Relaxed structures: Y2AuZn3Ga4

One point defect at a time was put into Y2AuZn3Ga4: Ga vacancy (site 3 of 3); C interstitial. The perfect cell has 30 atoms. Its lattice was held, and the atoms relaxed.

Y2AuZn3Ga4 (P-4m2), relaxed in r2SCAN:
{"group": "P-4m2", "cell": {"a": 4.152, "c": 10.624}, "sites": [["Au", "1a", 0, 0, 0], ["Ga", "1c", 0.5, 0.5, 0.5], ["Ga", "1d", 0, 0, 0.5], ["Ga", "2g", 0, 0.5, 0.1409], ["Y", "2g", 0, 0.5, 0.7471], ["Zn", "1b", 0.5, 0.5, 0], ["Zn", "2g", 0, 0.5, 0.3646]]}

Y2AuZn3Ga4 (P-4m2), relaxed in PBEsol:
{"group": "P-4m2", "cell": {"a": 4.117, "c": 10.581}, "sites": [["Au", "1a", 0, 0, 0], ["Ga", "1c", 0.5, 0.5, 0.5], ["Ga", "1d", 0, 0, 0.5], ["Ga", "2g", 0, 0.5, 0.1414], ["Y", "2g", 0, 0.5, 0.747], ["Zn", "1b", 0.5, 0.5, 0], ["Zn", "2g", 0, 0.5, 0.3641]]}

A neutral Ga vacancy (site 3 of 3) in Y2AuZn3Ga4 (P-4m2), 30-atom cell, relaxed in r2SCAN:
29
Lattice="4.1524 4.1524 0 -4.1524 8.3048 0 0 0 10.6242" pbc="T T T"
Ga -2.032 4.112 1.395
Ga 2.075 4.15 1.402
Ga -2.123 8.34 1.395
Y -0.001 2.074 2.578
Y -0.025 6.243 2.578
Y 0.023 10.361 2.578
Zn -2.024 4.087 3.805
Zn -2.13 8.365 3.805
Zn 2.075 4.15 3.859
Ga -2.077 6.226 5.18
Ga -0.001 8.302 5.178
Ga 0.007 0.158 5.387
Ga 1.865 2.061 5.422
Ga -0.008 3.989 5.387
Ga 2.286 6.238 5.422
Zn 0.034 6.203 6.62
Zn -0.036 10.401 6.62
Y 2.075 4.15 7.843
Y -2.043 8.253 7.852
Y 2.042 8.351 7.852
Zn -0.001 2.074 8.753
Ga 0.013 6.232 9.043
Ga -0.014 10.372 9.043
Zn 1.986 2.087 10.45
Zn 2.165 6.213 10.45
Au -0.013 0.061 10.452
Au 0.012 4.086 10.452
Zn -2.077 6.226 10.559
Au -0.001 8.302 10.58

A neutral Ga vacancy (site 3 of 3) in Y2AuZn3Ga4 (P-4m2), 30-atom cell, relaxed in PBEsol:
29
Lattice="4.1167 4.1167 0 -4.1167 8.2334 0 0 0 10.5814" pbc="T T T"
Ga -2.01 4.075 1.396
Ga 2.057 4.114 1.395
Ga -2.109 8.27 1.396
Y -0.001 2.056 2.573
Y -0.027 6.192 2.571
Y 0.026 10.27 2.571
Zn -2 4.043 3.792
Zn 2.057 4.114 3.836
Zn -2.119 8.302 3.792
Ga -2.059 6.172 5.159
Ga -0.001 8.231 5.159
Ga 0.001 0.153 5.383
Ga 1.854 2.049 5.416
Ga -0.003 3.958 5.383
Ga 2.261 6.179 5.416
Zn 0.027 6.156 6.607
Zn -0.029 10.305 6.607
Y 2.057 4.114 7.817
Y -2.022 8.178 7.826
Y 2.021 8.283 7.826
Zn -0.001 2.056 8.623
Ga 0.018 6.174 9.013
Ga -0.02 10.288 9.013
Au -0.012 0.084 10.396
Zn 1.947 2.067 10.392
Au 0.01 4.027 10.396
Zn 2.168 6.161 10.392
Zn -2.059 6.172 10.519
Au -0.001 8.231 10.543

A neutral C interstitial in Y2AuZn3Ga4 (P-4m2), 30-atom cell, relaxed in r2SCAN:
31
Lattice="4.1524 4.1524 0 -4.1524 8.3048 0 0 0 10.6242" pbc="T T T"
Au 0 0 0.005
Ga 2.062 4.093 1.539
Ga -2.076 4.152 1.485
Ga -2.062 8.364 1.539
C 2.076 2.076 1.837
Y -0.063 2.043 2.707
Y 0 6.229 2.72
Y 0.063 10.414 2.707
Zn -2.076 4.152 3.864
Zn 2.041 4.17 3.956
Zn -2.041 8.288 3.956
Ga 0 0 5.311
Ga -0.029 4.131 5.338
Ga -2.061 6.186 5.347
Ga 2.061 6.271 5.347
Ga 0.029 8.326 5.338
Ga 2.076 2.076 5.399
Zn -0.027 2.055 6.773
Zn 0 6.229 6.755
Zn 0.027 10.402 6.773
Y 2.061 4.137 7.942
Y -2.076 4.152 7.948
Y -2.061 8.321 7.942
Ga -0.074 2.083 9.122
Ga 0 6.229 9.11
Ga 0.074 10.375 9.122
Zn 2.076 2.076 10.384
Au -0.004 4.187 10.62
Zn 2.065 6.197 10.621
Zn -2.065 6.26 10.621
Au 0.004 8.271 10.62

A neutral C interstitial in Y2AuZn3Ga4 (P-4m2), 30-atom cell, relaxed in PBEsol:
31
Lattice="4.1167 4.1167 0 -4.1167 8.2334 0 0 0 10.5814" pbc="T T T"
Au 0 0 0.004
Zn -2.046 6.2 -0.001
Zn 2.046 6.15 -0.001
Ga -2.058 4.117 1.49
Ga 2.044 4.073 1.528
Ga -2.044 8.277 1.528
C 2.058 2.058 1.846
Y -0.072 2.027 2.699
Y 0 6.175 2.712
Y 0.072 10.323 2.699
Zn -2.058 4.117 3.853
Zn 2.023 4.12 3.921
Zn -2.023 8.231 3.921
Ga 0 0 5.283
Ga -0.023 4.098 5.319
Ga -2.039 6.146 5.322
Ga 2.039 6.204 5.322
Ga 0.023 8.252 5.319
Ga 2.058 2.058 5.375
Zn -0.028 2.035 6.746
Zn 0 6.175 6.737
Zn 0.028 10.315 6.746
Y -2.058 4.117 7.914
Y 2.042 4.099 7.913
Y -2.042 8.252 7.913
Ga -0.075 2.064 9.079
Ga 0 6.175 9.074
Ga 0.075 10.287 9.079
Zn 2.058 2.058 10.353
Au -0.007 4.143 10.579
Au 0.007 8.207 10.579
